Relaxed structures: Cu3VS3Se

In Cu3VS3Se, a fraction x of the Cu atoms was replaced by Li. Every composition used one cell of 8 atoms with 3 of these sites, and the atoms and the lattice relaxed.

Cu3VS3Se (R3m), relaxed in HSEsol (our DFT code):
{"group": "R3m", "cell": {"a": 7.738, "c": 9.182}, "sites": [["Cu", "9b", 0.1691, 0.3382, 0.6656], ["S", "9b", 0.0284, 0.5142, 0.5775], ["Se", "3a", 0, 0, 0.5791], ["V", "3a", 0, 0, 0.8306]]}

LiCu2VS3Se (Cm), relaxed in PBEsol (our DFT code):
{"group": "Cm", "cell": {"a": 7.487, "b": 7.635, "c": 5.951, "beta": 92.12}, "sites": [["Cu", "4b", 0.0805, 0.2465, 0.8347], ["Li", "2a", 0.3362, 0.5, 0.3266], ["S", "2a", 0.0653, 0, 0.6242], ["S", "4b", 0.3355, 0.2679, 0.0457], ["Se", "2a", 0.0752, 0.5, 0.5966], ["V", "2a", 0.33, 0.5, 0.8306]]}

LiCu2VS3Se (Cm), relaxed in r2SCAN (our DFT code):
{"group": "Cm", "cell": {"a": 7.577, "b": 7.716, "c": 6.001, "beta": 92.03}, "sites": [["Cu", "4b", 0.0805, 0.2465, 0.8349], ["Li", "2a", 0.3366, 0.5, 0.3265], ["S", "2a", 0.0628, 0, 0.6252], ["S", "4b", 0.3349, 0.2701, 0.0443], ["Se", "2a", 0.0785, 0.5, 0.598], ["V", "2a", 0.3301, 0.5, 0.8307]]}

LiCu2VS3Se (Cm), relaxed in AM05 (VASP):
{"group": "Cm", "cell": {"a": 7.528, "b": 7.673, "c": 6.048, "beta": 91.9}, "sites": [["Cu", "4b", 0.0803, 0.2462, 0.8348], ["Li", "2a", 0.3374, 0.5, 0.3264], ["S", "2a", 0.0643, 0, 0.6274], ["S", "4b", 0.3346, 0.269, 0.0419], ["Se", "2a", 0.0774, 0.5, 0.6011], ["V", "2a", 0.3298, 0.5, 0.8307]]}

LiCu2VS3Se (Cm), relaxed in r2SCAN+SOC (our DFT code):
{"group": "Cm", "cell": {"a": 7.577, "b": 7.716, "c": 6.001, "beta": 92.02}, "sites": [["Cu", "4b", 0.0805, 0.2464, 0.8349], ["Li", "2a", 0.3366, 0.5, 0.3265], ["S", "2a", 0.0628, 0, 0.6252], ["S", "4b", 0.3349, 0.2701, 0.0443], ["Se", "2a", 0.0785, 0.5, 0.598], ["V", "2a", 0.33, 0.5, 0.8307]]}

LiCu2VS3Se (Cm), relaxed in HSEsol (our DFT code):
{"group": "Cm", "cell": {"a": 7.545, "b": 7.702, "c": 5.978, "beta": 92.1}, "sites": [["Cu", "4b", 0.0804, 0.2469, 0.8344], ["Li", "2a", 0.336, 0.5, 0.3267], ["S", "2a", 0.0597, 0, 0.6262], ["S", "4b", 0.3351, 0.2738, 0.0435], ["Se", "2a", 0.0816, 0.5, 0.5995], ["V", "2a", 0.3304, 0.5, 0.8308]]}

Li2CuVS3Se (Cm), relaxed in PBEsol (our DFT code):
{"group": "Cm", "cell": {"a": 8.311, "b": 8.514, "c": 5.325, "beta": 92.17}, "sites": [["Cu", "2a", 0.3338, 0.5, 0.3265], ["Li", "4b", 0.0809, 0.2458, 0.8363], ["S", "2a", 0.0431, 0, 0.6069], ["S", "4b", 0.3347, 0.2917, 0.063], ["Se", "2a", 0.1001, 0.5, 0.5772], ["V", "2a", 0.3305, 0.5, 0.8295]]}

Li2CuVS3Se (Cm), relaxed in r2SCAN (our DFT code):
{"group": "Cm", "cell": {"a": 8.363, "b": 8.6, "c": 5.383, "beta": 92.02}, "sites": [["Cu", "2a", 0.3338, 0.5, 0.3268], ["Li", "4b", 0.0812, 0.2455, 0.8355], ["S", "2a", 0.0421, 0, 0.6083], ["S", "4b", 0.3345, 0.2933, 0.061], ["Se", "2a", 0.101, 0.5, 0.5809], ["V", "2a", 0.3305, 0.5, 0.8299]]}

Li2CuVS3Se (Cm), relaxed in AM05 (VASP):
{"group": "Cm", "cell": {"a": 8.451, "b": 8.64, "c": 5.352, "beta": 91.93}, "sites": [["Cu", "2a", 0.1662, 0, 0.6741], ["Li", "4b", 0.4188, 0.2549, 0.163], ["S", "2a", 0.4606, 0.5, 0.3937], ["S", "4b", 0.1657, 0.2053, 0.9382], ["Se", "2a", 0.3959, 0, 0.4203], ["V", "2a", 0.1696, 0, 0.1707]]}

Li2CuVS3Se (Cm), relaxed in r2SCAN+SOC (our DFT code):
{"group": "Cm", "cell": {"a": 8.362, "b": 8.601, "c": 5.382, "beta": 92.02}, "sites": [["Cu", "2a", 0.3338, 0.5, 0.3268], ["Li", "4b", 0.0812, 0.2454, 0.8355], ["S", "2a", 0.0422, 0, 0.6082], ["S", "4b", 0.3345, 0.2933, 0.061], ["Se", "2a", 0.1009, 0.5, 0.5809], ["V", "2a", 0.3305, 0.5, 0.8299]]}

Li2CuVS3Se (Cm), relaxed in HSEsol (our DFT code):
{"group": "Cm", "cell": {"a": 8.329, "b": 8.542, "c": 5.361, "beta": 92.15}, "sites": [["Cu", "2a", 0.3334, 0.5, 0.3268], ["Li", "4b", 0.081, 0.2458, 0.8357], ["S", "2a", 0.0408, 0, 0.6124], ["S", "4b", 0.3347, 0.294, 0.0573], ["Se", "2a", 0.1026, 0.5, 0.5837], ["V", "2a", 0.3307, 0.5, 0.83]]}

Li3VS3Se (R3m), relaxed in AM05 (VASP):
{"group": "R3m", "cell": {"a": 8.622, "c": 10.2}, "sites": [["Li", "9b", 0.17, 0.3401, 0.6659], ["S", "9b", 0.0629, 0.5315, 0.568], ["Se", "3a", 0, 0, 0.6071], ["V", "3a", 0, 0, 0.8301]]}

Li3VS3Se (R3m), relaxed in HSEsol (our DFT code):
{"group": "R3m", "cell": {"a": 8.518, "c": 10.02}, "sites": [["Li", "9b", 0.1695, 0.339, 0.6654], ["S", "9b", 0.0625, 0.5313, 0.5688], ["Se", "3a", 0, 0, 0.6056], ["V", "3a", 0, 0, 0.8305]]}
